Relaxed structures: In2Ga2P3As

In In2Ga2P3As, a fraction x of the Ga atoms was replaced by Al. Every composition used one cell of 8 atoms with 2 of these sites, and the atoms and the lattice relaxed.

In2Ga2P3As (Cm), relaxed in r2SCAN:
{"group": "Cm", "cell": {"a": 13.392, "b": 4.035, "c": 7.05, "beta": 99.86}, "sites": [["As", "2a", 0.0589, 0, 0.7025], ["Ga", "2a", 0.0017, 0, 0.0119], ["Ga", "2a", 0.2468, 0.5, 0.2436], ["In", "2a", 0.257, 0, 0.7561], ["In", "2a", 0.495, 0, 0.4855], ["P", "2a", 0.0665, 0.5, 0.1732], ["P", "2a", 0.3018, 0, 0.4167], ["P", "2a", 0.3223, 0.5, 0.9605]]}

In2Ga2P3As (Cm), relaxed in PBEsol:
{"group": "Cm", "cell": {"a": 13.347, "b": 4.023, "c": 7.021, "beta": 99.89}, "sites": [["As", "2a", 0.059, 0, 0.7024], ["Ga", "2a", 0.0015, 0, 0.0123], ["Ga", "2a", 0.2468, 0.5, 0.244], ["In", "2a", 0.2572, 0, 0.756], ["In", "2a", 0.495, 0, 0.4851], ["P", "2a", 0.0665, 0.5, 0.1731], ["P", "2a", 0.3019, 0, 0.4168], ["P", "2a", 0.3221, 0.5, 0.9604]]}

In2AlGaP3As (Cm), relaxed in r2SCAN:
{"group": "Cm", "cell": {"a": 13.407, "b": 4.04, "c": 7.046, "beta": 99.96}, "sites": [["Al", "2a", 0.0017, 0, 0.0117], ["As", "2a", 0.0586, 0, 0.7021], ["Ga", "2a", 0.2467, 0.5, 0.2446], ["In", "2a", 0.2567, 0, 0.7564], ["In", "2a", 0.4953, 0, 0.4848], ["P", "2a", 0.0664, 0.5, 0.1717], ["P", "2a", 0.3022, 0, 0.4174], ["P", "2a", 0.3223, 0.5, 0.9614]]}

In2AlGaP3As (Cm), relaxed in PBEsol:
{"group": "Cm", "cell": {"a": 13.368, "b": 4.03, "c": 7.016, "beta": 100.01}, "sites": [["Al", "2a", 0.0015, 0, 0.0121], ["As", "2a", 0.0588, 0, 0.7016], ["Ga", "2a", 0.2468, 0.5, 0.2452], ["In", "2a", 0.2569, 0, 0.7564], ["In", "2a", 0.4953, 0, 0.4841], ["P", "2a", 0.0666, 0.5, 0.1717], ["P", "2a", 0.3024, 0, 0.4176], ["P", "2a", 0.3218, 0.5, 0.9613]]}

In2Al2P3As (Cm), relaxed in r2SCAN:
{"group": "Cm", "cell": {"a": 13.417, "b": 4.047, "c": 7.04, "beta": 100.03}, "sites": [["Al", "2a", 0.0016, 0, 0.0112], ["Al", "2a", 0.247, 0.5, 0.2455], ["As", "2a", 0.0588, 0, 0.7018], ["In", "2a", 0.2568, 0, 0.7568], ["In", "2a", 0.4952, 0, 0.4847], ["P", "2a", 0.0666, 0.5, 0.1712], ["P", "2a", 0.3017, 0, 0.417], ["P", "2a", 0.3223, 0.5, 0.9619]]}

In2Al2P3As (Cm), relaxed in PBEsol:
{"group": "Cm", "cell": {"a": 13.381, "b": 4.039, "c": 7.01, "beta": 100.09}, "sites": [["Al", "2a", 0.0014, 0, 0.0115], ["Al", "2a", 0.2471, 0.5, 0.246], ["As", "2a", 0.059, 0, 0.7012], ["In", "2a", 0.257, 0, 0.7569], ["In", "2a", 0.4952, 0, 0.4841], ["P", "2a", 0.0665, 0.5, 0.1711], ["P", "2a", 0.302, 0, 0.4176], ["P", "2a", 0.322, 0.5, 0.9615]]}
